Relaxed structures: CaNi2Sb2

The crystal structure of CaNi2Sb2 was changed from I4/mmm to C2/m or P4/nmm. The composition was held, and the atoms and the lattice relaxed within each structure's symmetry.

CaNi2Sb2 (I4/mmm), unstable to distortion according to a learned potential, relaxed in r2SCAN (VASP):
{"group": "I4/mmm", "cell": {"a": 4.343, "c": 10.709}, "sites": [["Ca", "2a", 0, 0, 0], ["Ni", "4d", 0, 0.5, 0.25], ["Sb", "4e", 0, 0, 0.3636]]}

CaNi2Sb2 (C2/m), unstable to distortion according to a learned potential, relaxed in PBEsol (VASP):
{"group": "C2/m", "cell": {"a": 5.936, "b": 6.384, "c": 5.864, "beta": 117.08}, "sites": [["Ca", "2a", 0, 0, 0], ["Ni", "4h", 0, 0.2055, 0.5], ["Sb", "4i", 0.1062, 0.5, 0.2815]]}

CaNi2Sb2 (P4/nmm), relaxed in PBEsol (VASP):
{"group": "P4/nmm", "origin": 2, "cell": {"a": 4.389, "c": 10.045}, "sites": [["Ca", "2c", 0.25, 0.25, 0.7633], ["Ni", "2a", 0.25, 0.75, 0], ["Ni", "2c", 0.25, 0.25, 0.3729], ["Sb", "2b", 0.25, 0.75, 0.5], ["Sb", "2c", 0.25, 0.25, 0.1267]]}
